Relaxed structures: MgCdZn2O4

In strained MgCdZn2O4, one Cd atom in 4 was replaced by Ga or In. All runs used one cell of 32 atoms, in which the atoms and the lattice normal to the strained plane relaxed.

MgCdZn2O4 (Pmm2), under -3% of biaxial strain in the (100) plane ({100} on the underlying tetragonal axes), relaxed in LDA (VASP):
{"group": "Pmm2", "cell": {"a": 3.373, "b": 6.398, "c": 4.461}, "sites": [["Cd", "1a", 0, 0, 0.0006], ["Mg", "1b", 0, 0.5, 0.0092], ["O", "1c", 0.5, 0, 0.2979], ["O", "1d", 0.5, 0.5, 0.228], ["O", "2g", 0, 0.2732, 0.7251], ["Zn", "2h", 0.5, 0.2641, 0.507]]}

MgCdZn2O4 (Pmm2), under -3% of biaxial strain in the (100) plane ({100} on the underlying tetragonal axes), relaxed in AM05 (SIESTA):
{"group": "Pmm2", "cell": {"a": 3.472, "b": 6.398, "c": 4.461}, "sites": [["Cd", "1a", 0, 0, 0.0062], ["Mg", "1b", 0, 0.5, 0.0128], ["O", "1c", 0.5, 0, 0.292], ["O", "1d", 0.5, 0.5, 0.2258], ["O", "2g", 0, 0.2715, 0.7205], ["Zn", "2h", 0.5, 0.2634, 0.5111]]}

Ga substituting for Cd in MgCdZn2O4 (Pmm2), under -3% of biaxial strain in the (100) plane ({100} on the underlying tetragonal axes), 1 in 4, relaxed in LDA (VASP):
{"group": "Fmm2", "cell": {"a": 12.796, "b": 13.393, "c": 8.921}, "sites": [["Cd", "4a", 0, 0, 0.5058], ["Cd", "8c", 0, 0.2493, 0.497], ["Ga", "4a", 0, 0, 0.9985], ["Mg", "8b", 0.25, 0.25, 0.4963], ["Mg", "8d", 0.249, 0, 0.9945], ["O", "8c", 0, 0.1098, 0.8707], ["O", "8c", 0, 0.1232, 0.3499], ["O", "8d", 0.1205, 0, 0.1154], ["O", "8d", 0.1403, 0, 0.6403], ["O", "16e", 0.1355, 0.2485, 0.6385], ["O", "16e", 0.2477, 0.1245, 0.3836], ["Zn", "16e", 0.1305, 0.1243, 0.2439], ["Zn", "16e", 0.1306, 0.1247, 0.7508]]}

Ga substituting for Cd in MgCdZn2O4 (Pmm2), under -3% of biaxial strain in the (100) plane ({100} on the underlying tetragonal axes), 1 in 4, relaxed in AM05 (SIESTA):
{"group": "Fmm2", "cell": {"a": 12.796, "b": 13.8, "c": 8.921}, "sites": [["Cd", "4a", 0, 0, 0.5059], ["Cd", "8c", 0, 0.2497, 0.4926], ["Ga", "4a", 0, 0, 0.9983], ["Mg", "8b", 0.25, 0.25, 0.4953], ["Mg", "8d", 0.2498, 0, 0.9917], ["O", "8c", 0, 0.1099, 0.8723], ["O", "8c", 0, 0.1225, 0.3533], ["O", "8d", 0.1211, 0, 0.1183], ["O", "8d", 0.1402, 0, 0.6432], ["O", "16e", 0.134, 0.2482, 0.6404], ["O", "16e", 0.2474, 0.1249, 0.3846], ["Zn", "16e", 0.1299, 0.125, 0.2417], ["Zn", "16e", 0.1308, 0.1247, 0.7489]]}

In substituting for Cd in MgCdZn2O4 (Pmm2), under -3% of biaxial strain in the (100) plane ({100} on the underlying tetragonal axes), 1 in 4, relaxed in LDA (VASP):
{"group": "Fmm2", "cell": {"a": 12.796, "b": 13.546, "c": 8.921}, "sites": [["Cd", "4a", 0, 0, 0.5009], ["Cd", "8c", 0, 0.2467, 0.498], ["In", "4a", 0, 0, 0.0006], ["Mg", "8b", 0.25, 0.25, 0.4954], ["Mg", "8d", 0.2473, 0, 0.4945], ["O", "8c", 0, 0.1205, 0.8593], ["O", "8c", 0, 0.1231, 0.3477], ["O", "8d", 0.1331, 0, 0.1301], ["O", "8d", 0.1369, 0, 0.6407], ["O", "16e", 0.1363, 0.249, 0.6378], ["O", "16e", 0.2492, 0.1248, 0.3862], ["Zn", "16e", 0.1323, 0.1253, 0.7471], ["Zn", "16e", 0.1325, 0.1262, 0.2457]]}

In substituting for Cd in MgCdZn2O4 (Pmm2), under -3% of biaxial strain in the (100) plane ({100} on the underlying tetragonal axes), 1 in 4, relaxed in AM05 (SIESTA):
{"group": "Fmm2", "cell": {"a": 12.796, "b": 13.971, "c": 8.921}, "sites": [["Cd", "4a", 0, 0, 0.4997], ["Cd", "8c", 0, 0.2463, 0.4943], ["In", "4a", 0, 0, 0.9983], ["Mg", "8b", 0.25, 0.25, 0.4938], ["Mg", "8d", 0.2463, 0, 0.4923], ["O", "8c", 0, 0.1215, 0.8612], ["O", "8c", 0, 0.1224, 0.3506], ["O", "8d", 0.1334, 0, 0.1328], ["O", "8d", 0.1361, 0, 0.644], ["O", "16e", 0.1351, 0.2489, 0.6399], ["O", "16e", 0.2491, 0.1249, 0.3875], ["Zn", "16e", 0.1323, 0.1267, 0.2435], ["Zn", "16e", 0.1323, 0.1256, 0.745]]}
